Relaxed structures: W2C

In W2C, one W atom in 18 was replaced by Na, Sc or Au. All runs used one cell of 27 atoms, in which the atoms and the lattice relaxed.

W2C (P-31m), relaxed in N12 (VASP):
{"group": "P-31m", "cell": {"a": 5.183, "c": 4.736}, "sites": [["C", "1a", 0, 0, 0], ["C", "2d", "1/3", "2/3", 0.5], ["W", "6k", 0, 0.332, 0.2487]]}

W2C (P-31m), relaxed in r2SCAN+SOC (our DFT code):
{"group": "P-31m", "cell": {"a": 5.221, "c": 4.749}, "sites": [["C", "1a", 0, 0, 0], ["C", "2d", "1/3", "2/3", 0.5], ["W", "6k", 0, 0.3323, 0.2473]]}

Na substituting for W in W2C (P-31m), 1 in 18, relaxed in r2SCAN (our DFT code):
27
Lattice="5.2413 0 4.814 -2.5795 4.5344 4.7684 -2.5795 -4.5344 4.7684" pbc="T T T"
W 3.46 0 3.524
W -1.746 -3.038 3.581
W -1.685 0 3.583
W -1.746 3.038 3.581
W 0.932 -1.624 3.681
W 0.932 1.624 3.681
C 0.085 0 4.719
C 5.13 0 4.752
W -0.805 -1.456 6
W 1.787 0 5.987
W -0.805 1.456 6
C -2.584 -1.534 7.142
C -2.584 1.534 7.142
C 0.039 -2.947 7.21
C 2.669 -1.496 7.225
C 2.669 1.496 7.225
C 0.039 2.947 7.21
W -1.623 0 8.275
W 0.95 -1.491 8.436
W 0.95 1.491 8.436
C 0.002 0 9.618
W 1.762 -2.986 10.692
Na -3.418 0 10.677
W 1.762 2.986 10.692
W -0.813 -1.577 10.762
W 1.765 0 10.779
W -0.813 1.577 10.762

Na substituting for W in W2C (P-31m), 1 in 18, relaxed in PBEsol (our DFT code):
27
Lattice="5.2178 0 4.8029 -2.5695 4.509 4.7591 -2.5695 -4.509 4.7591" pbc="T T T"
W 3.444 0 3.527
W -1.741 -3.022 3.572
W -1.682 0 3.579
W -1.741 3.022 3.572
W 0.924 -1.604 3.663
W 0.924 1.604 3.663
C 0.08 0 4.716
C 5.116 0 4.75
W -0.805 -1.45 5.986
W 1.779 0 5.972
W -0.805 1.45 5.986
C -2.574 -1.522 7.131
C -2.574 1.522 7.131
C 0.038 -2.936 7.19
C 2.652 -1.488 7.207
C 2.652 1.488 7.207
C 0.038 2.936 7.19
W -1.622 0 8.266
W 0.939 -1.485 8.417
W 0.939 1.485 8.417
C 0.007 0 9.594
W 1.754 -2.974 10.678
W -0.811 -1.562 10.742
Na -3.399 0 10.65
W -0.811 1.562 10.742
W 1.754 2.974 10.678
W 1.763 0 10.754

Na substituting for W in W2C (P-31m), 1 in 18, relaxed in N12 (VASP):
27
Lattice="5.204 0 4.7901 -2.565 4.4926 4.7489 -2.565 -4.4926 4.7489" pbc="T T T"
W 3.434 0 3.521
W -1.735 -3.007 3.564
W 0.913 -1.577 3.638
W -1.665 0 3.556
W 0.913 1.577 3.638
W -1.735 3.007 3.564
C 0.071 0 4.726
C 5.107 0 4.735
W -0.811 -1.453 5.976
W 1.771 0 5.963
W -0.811 1.453 5.976
C -2.569 -1.51 7.123
C -2.569 1.51 7.123
C 0.035 -2.932 7.169
C 2.641 -1.487 7.182
C 2.641 1.487 7.182
C 0.035 2.932 7.169
W -1.627 0 8.255
W 0.937 -1.486 8.39
W 0.937 1.486 8.39
C 0.015 0 9.561
Na -3.394 0 10.622
W 1.757 -2.972 10.666
W -0.817 -1.547 10.721
W 1.749 0 10.738
W -0.817 1.547 10.721
W 1.757 2.972 10.666

Na substituting for W in W2C (P-31m), 1 in 18, relaxed in r2SCAN+SOC (our DFT code):
27
Lattice="5.2392 0 4.8144 -2.578 4.5316 4.7683 -2.578 -4.5316 4.7683" pbc="T T T"
W 3.458 0 3.527
W -1.745 -3.036 3.582
W -1.68 0 3.583
W -1.745 3.036 3.582
W 0.93 -1.619 3.677
W 0.93 1.619 3.677
C 0.086 0 4.722
C 5.129 0 4.752
W -0.804 -1.456 5.999
W 1.784 0 5.989
W -0.804 1.456 5.999
C -2.582 -1.532 7.141
C -2.582 1.532 7.141
C 0.04 -2.947 7.209
C 2.668 -1.495 7.226
C 2.668 1.495 7.226
C 0.04 2.947 7.209
W -1.623 0 8.277
W 0.945 -1.487 8.433
W 0.945 1.487 8.433
C 0.002 0 9.619
W 1.765 -2.986 10.696
Na -3.414 0 10.675
W 1.765 2.986 10.696
W -0.811 -1.576 10.763
W 1.765 0 10.78
W -0.811 1.576 10.763

Na substituting for W in W2C (P-31m), 1 in 18, relaxed in HSE06 (our DFT code):
27
Lattice="5.2207 0 4.7986 -2.5698 4.5158 4.7536 -2.5698 -4.5158 4.7536" pbc="T T T"
W 3.451 0 3.51
W -1.742 -3.025 3.57
W -1.675 0 3.564
W -1.742 3.025 3.57
W 0.928 -1.611 3.665
W 0.928 1.611 3.665
C 0.083 0 4.708
C 5.107 0 4.737
W -0.804 -1.45 5.982
W 1.778 0 5.971
W -0.804 1.45 5.982
C -2.575 -1.526 7.125
C -2.575 1.526 7.125
C 0.041 -2.933 7.184
C 2.656 -1.491 7.201
C 2.656 1.491 7.201
C 0.041 2.933 7.184
W -1.618 0 8.248
W 0.948 -1.488 8.408
W 0.948 1.488 8.408
C 0.003 0 9.584
Na -3.405 0 10.642
W 1.758 -2.975 10.666
W -0.81 -1.573 10.728
W -0.81 1.573 10.728
W 1.758 2.975 10.666
W 1.75 0 10.751

Sc substituting for W in W2C (P-31m), 1 in 18, relaxed in r2SCAN (our DFT code):
27
Lattice="5.2441 0 4.8006 -2.5963 4.529 4.7721 -2.5963 -4.529 4.7721" pbc="T T T"
W -1.753 -3.02 3.583
W -1.704 0 3.588
W 3.485 0 3.565
W -1.753 3.02 3.583
W 0.912 -1.582 3.656
W 0.912 1.582 3.656
C 0.053 0 4.736
C 5.172 0 4.754
W -0.841 -1.466 5.985
W 1.761 0 5.974
W -0.841 1.466 5.985
C 0.032 -2.967 7.194
C -2.599 -1.52 7.161
C 2.652 -1.496 7.202
C -2.599 1.52 7.161
C 2.652 1.496 7.202
C 0.032 2.967 7.194
W -1.663 0 8.33
W 0.914 -1.501 8.405
W 0.914 1.501 8.405
C 0.025 0 9.591
W 1.746 -2.986 10.707
W -0.829 -1.552 10.737
Sc -3.442 0 10.701
W -0.829 1.552 10.737
W 1.746 2.986 10.707
W 1.76 0 10.778

Sc substituting for W in W2C (P-31m), 1 in 18, relaxed in PBEsol (our DFT code):
27
Lattice="5.2196 0 4.7856 -2.5856 4.5074 4.7587 -2.5856 -4.5074 4.7587" pbc="T T T"
W -1.746 -3.008 3.572
W 0.903 -1.565 3.636
W -1.698 0 3.577
W 3.467 0 3.558
W 0.903 1.565 3.636
W -1.746 3.008 3.572
C 0.049 0 4.729
C 5.154 0 4.745
W -0.838 -1.463 5.967
W 1.752 0 5.956
W -0.838 1.463 5.967
C -2.588 -1.511 7.141
C -2.588 1.511 7.141
C 0.031 -2.958 7.17
C 2.635 -1.489 7.179
C 2.635 1.489 7.179
C 0.031 2.958 7.17
W -1.66 0 8.306
W 0.906 -1.494 8.379
W 0.906 1.494 8.379
C 0.023 0 9.56
W 1.741 -2.978 10.683
W -0.826 -1.54 10.71
Sc -3.428 0 10.673
W 1.753 0 10.744
W -0.826 1.54 10.71
W 1.741 2.978 10.683

Sc substituting for W in W2C (P-31m), 1 in 18, relaxed in N12 (VASP):
27
Lattice="5.204 0 4.7746 -2.5802 4.4936 4.7503 -2.5802 -4.4936 4.7503" pbc="T T T"
W 3.453 0 3.547
W -1.739 -2.998 3.565
W 0.895 -1.549 3.617
W -1.686 0 3.56
W 0.895 1.549 3.617
W -1.739 2.998 3.565
C 0.045 0 4.732
C 5.139 0 4.731
W 1.748 0 5.948
W -0.842 -1.464 5.957
W -0.842 1.464 5.957
C -2.583 -1.504 7.13
C -2.583 1.504 7.13
C 0.03 -2.95 7.156
C 2.626 -1.487 7.16
C 2.626 1.487 7.16
C 0.03 2.95 7.156
W -1.662 0 8.29
W 0.904 -1.491 8.358
W 0.904 1.491 8.358
C 0.019 0 9.537
W 1.739 -2.974 10.672
W -0.829 -1.533 10.694
Sc -3.427 0 10.659
W 1.739 0 10.729
W -0.829 1.533 10.694
W 1.739 2.974 10.672

Sc substituting for W in W2C (P-31m), 1 in 18, relaxed in r2SCAN+SOC (our DFT code):
27
Lattice="5.2431 0 4.8018 -2.5948 4.526 4.7721 -2.5948 -4.526 4.7721" pbc="T T T"
W -1.753 -3.018 3.582
W -1.701 0 3.589
W 3.486 0 3.565
W -1.753 3.018 3.582
W 0.909 -1.577 3.653
W 0.909 1.577 3.653
C 0.054 0 4.74
C 5.171 0 4.755
W -0.84 -1.465 5.986
W 1.761 0 5.977
W -0.84 1.465 5.986
C 0.033 -2.966 7.195
C -2.597 -1.518 7.162
C 2.651 -1.494 7.202
C -2.597 1.518 7.162
C 2.651 1.494 7.202
C 0.033 2.966 7.195
W -1.662 0 8.334
W 0.913 -1.497 8.403
W 0.913 1.497 8.403
C 0.028 0 9.591
W 1.75 -2.986 10.711
W -0.825 -1.548 10.74
Sc -3.439 0 10.702
W -0.825 1.548 10.74
W 1.75 2.986 10.711
W 1.762 0 10.778

Sc substituting for W in W2C (P-31m), 1 in 18, relaxed in HSE06 (our DFT code):
27
Lattice="5.2222 0 4.7852 -2.5871 4.5099 4.7585 -2.5871 -4.5099 4.7585" pbc="T T T"
W -1.748 -3.007 3.573
W 0.909 -1.572 3.642
W -1.695 0 3.571
W 3.474 0 3.552
W 0.909 1.572 3.642
W -1.748 3.007 3.573
C 0.053 0 4.723
C 5.15 0 4.74
W -0.841 -1.458 5.968
W 1.75 0 5.958
W -0.841 1.458 5.968
C -2.59 -1.512 7.144
C -2.59 1.512 7.144
C 0.032 -2.953 7.171
C 2.638 -1.49 7.18
C 2.638 1.49 7.18
C 0.032 2.953 7.171
W -1.657 0 8.305
W 0.909 -1.495 8.378
W 0.909 1.495 8.378
C 0.023 0 9.561
W 1.738 -2.974 10.681
W -0.828 -1.548 10.705
Sc -3.433 0 10.673
W -0.828 1.548 10.705
W 1.738 2.974 10.681
W 1.744 0 10.751

Au substituting for W in W2C (P-31m), 1 in 18, relaxed in r2SCAN (our DFT code):
27
Lattice="5.2721 0 4.7976 -2.6018 4.535 4.7599 -2.6018 -4.535 4.7599" pbc="T T T"
W 3.446 0 3.529
W -1.807 -3.046 3.583
W -1.706 0 3.577
W -1.807 3.046 3.583
W 0.93 -1.596 3.661
W 0.93 1.596 3.661
C 0.063 0 4.712
C 5.104 0 4.756
W -0.823 -1.464 5.989
W 1.763 0 5.982
W -0.823 1.464 5.989
C 0.012 -2.951 7.195
C -2.616 -1.531 7.164
C 2.658 -1.491 7.207
C -2.616 1.531 7.164
C 2.658 1.491 7.207
C 0.012 2.951 7.195
W -1.55 0 8.222
W 0.955 -1.495 8.436
W 0.955 1.495 8.436
C 0.013 0 9.626
Au -3.206 0 10.364
W 1.765 -3 10.706
W -0.836 -1.578 10.746
W -0.836 1.578 10.746
W 1.765 3 10.706
W 1.764 0 10.781

Au substituting for W in W2C (P-31m), 1 in 18, relaxed in PBEsol (our DFT code):
27
Lattice="5.2375 0 4.7886 -2.5876 4.5096 4.7541 -2.5876 -4.5096 4.7541" pbc="T T T"
W 3.435 0 3.538
W -1.788 -3.027 3.574
W 0.92 -1.578 3.647
W -1.702 0 3.577
W 0.92 1.578 3.647
W -1.788 3.027 3.574
C 0.058 0 4.713
C 5.105 0 4.763
W -0.822 -1.456 5.98
W 1.753 0 5.972
W -0.822 1.456 5.98
C -2.602 -1.522 7.149
C -2.602 1.522 7.149
C 0.01 -2.947 7.178
C 2.638 -1.485 7.192
C 2.638 1.485 7.192
C 0.01 2.947 7.178
W -1.57 0 8.223
W 0.937 -1.488 8.415
W 0.937 1.488 8.415
C 0.012 0 9.598
Au -3.216 0 10.388
W 1.749 -2.987 10.692
W -0.833 -1.559 10.731
W -0.833 1.559 10.731
W 1.749 2.987 10.692
W 1.755 0 10.754

Au substituting for W in W2C (P-31m), 1 in 18, relaxed in N12 (VASP):
27
Lattice="5.2227 0 4.7843 -2.5746 4.4983 4.7435 -2.5746 -4.4983 4.7435" pbc="T T T"
W 3.426 0 3.527
W -1.769 -3.011 3.561
W 0.913 -1.561 3.627
W -1.679 0 3.555
W 0.913 1.561 3.627
W -1.769 3.011 3.561
C 0.06 0 4.721
C 5.095 0 4.738
W -0.815 -1.452 5.973
W 1.757 0 5.963
W -0.815 1.452 5.973
C -2.584 -1.512 7.132
C -2.584 1.512 7.132
C 0.026 -2.931 7.166
C 2.639 -1.483 7.174
C 2.639 1.483 7.174
C 0.026 2.931 7.166
W -1.587 0 8.227
W 0.944 -1.48 8.394
W 0.944 1.48 8.394
C 0.019 0 9.572
Au -3.261 0 10.432
W 1.764 -2.985 10.677
W -0.819 -1.552 10.715
W 1.75 0 10.742
W -0.819 1.552 10.715
W 1.764 2.985 10.677

Au substituting for W in W2C (P-31m), 1 in 18, relaxed in r2SCAN+SOC (our DFT code):
27
Lattice="5.2678 0 4.7973 -2.6011 4.5313 4.7611 -2.6011 -4.5313 4.7611" pbc="T T T"
W 3.442 0 3.531
W -1.807 -3.042 3.585
W -1.704 0 3.58
W -1.807 3.042 3.585
W 0.928 -1.589 3.657
W 0.928 1.589 3.657
C 0.062 0 4.718
C 5.105 0 4.756
W -0.825 -1.465 5.989
W 1.759 0 5.985
W -0.825 1.465 5.989
C 0.011 -2.954 7.193
C -2.615 -1.53 7.166
C 2.655 -1.49 7.208
C -2.615 1.53 7.166
C 2.655 1.49 7.208
C 0.011 2.954 7.193
W -1.55 0 8.224
W 0.948 -1.491 8.433
W 0.948 1.491 8.433
C 0.012 0 9.627
Au -3.202 0 10.364
W 1.763 -3 10.711
W -0.837 -1.575 10.749
W -0.837 1.575 10.749
W 1.763 3 10.711
W 1.759 0 10.785

Au substituting for W in W2C (P-31m), 1 in 18, relaxed in HSE06 (our DFT code):
27
Lattice="5.2506 0 4.7845 -2.5876 4.5181 4.7429 -2.5876 -4.5181 4.7429" pbc="T T T"
W 3.435 0 3.509
W -1.795 -3.038 3.57
W 0.927 -1.586 3.642
W -1.697 0 3.559
W 0.927 1.586 3.642
W -1.795 3.038 3.57
C 0.067 0 4.695
C 5.076 0 4.729
W -0.816 -1.453 5.971
W 1.758 0 5.964
W -0.816 1.453 5.971
C -2.6 -1.521 7.139
C -2.6 1.521 7.139
C 0.023 -2.93 7.167
C 2.651 -1.486 7.184
C 2.651 1.486 7.184
C 0.023 2.93 7.167
W -1.552 0 8.202
W 0.957 -1.486 8.405
W 0.957 1.486 8.405
C 0.012 0 9.595
Au -3.21 0 10.368
W 1.773 -2.996 10.678
W -0.825 -1.582 10.708
W 1.752 0 10.749
W -0.825 1.582 10.708
W 1.773 2.996 10.678
